Crystal record: Mo6Fe4Co2B (Fd-3m)

The starting structure is that of Mo6Co6C (Fd-3m), with the Co on one of its sites replaced by Fe, and C replaced by B.

Method
VASP relaxed the atoms and the lattice in PBE, with PBE PAW potentials (B, Fe_pv, Co, Mo_pv), a 520 eV cutoff, Gaussian smearing of 0.1 eV and 4×4×4 k-points along the computed cell's own vectors. The spins are collinear and spin–orbit coupling is left out, so no moment has an orbital part. An atom's moment is the part within a sphere round it, so the atoms' moments needn't add up to the cell's. In a test, a search of spin orders like the one below ended with antiparallel spins for three in four known antiferromagnets, and with parallel ones for seven in eight ferromagnets.

Computing times, on virtual CPUs of a shared server
Method | k-points | Work | Runs | Total CPU time
PBE (VASP) | 4×4×4 | 1 cell of 26 atoms, relaxed | 4 | 8.2 h
A total includes any relaxation, mostly from another method's geometry, and further runs for band edges, spin states, other properties or references, whose cells and meshes can differ.

The PBE formation energy is against the pure elements, each relaxed by the same method, and has no fitted corrections. In a test on known compounds, such values lay typically 0.05 eV per atom from measured enthalpies, and over 0.18 in one case of ten. It doesn't show whether the crystal is stable against other compounds.

Structure
The crystal is cubic, Fd-3m (No. 227, origin choice 1), with a = 10.908 Å. These and the sites are of the conventional cell, and the computed one has 26 atoms.

Element | Site | Position | Spin moment in PBE (μB)
B | 8a | 0, 0, 0 | 0.00
Fe | 32e | 0.0794, 0.0794, 0.4206 | 0.27
Co | 16d | 0.1250, 0.1250, 0.6250 | 0.00
Mo | 48f | 0, 0, 0.2012 | −0.01

Results
Property | Method and value
Net spin moment of the 26-atom cell | PBE gives 2.05 μB
Formation energy | PBE gives −0.044 eV/atom
Volume | PBE gives 12.48 Å³ per atom

In PBE the state given has parallel spins, and no gap or one of under 0.1 eV. Its spins started with sizes of 3 μB on Fe and 2.5 μB on Co. The crystal was first relaxed from a start with parallel spins, and two other patterns of signs were then tried at that geometry. The first state is the one given. The nearest other had antiparallel spins that don't cancel, with a net moment of 1.74 μB for this cell, and lay within 1 meV per atom of Co or Fe of it, above or below. So small a difference leaves the true order open. The relaxation kept the symmetry of the atoms and their starting spins. Any distortions of under 0.02 Å were then averaged out.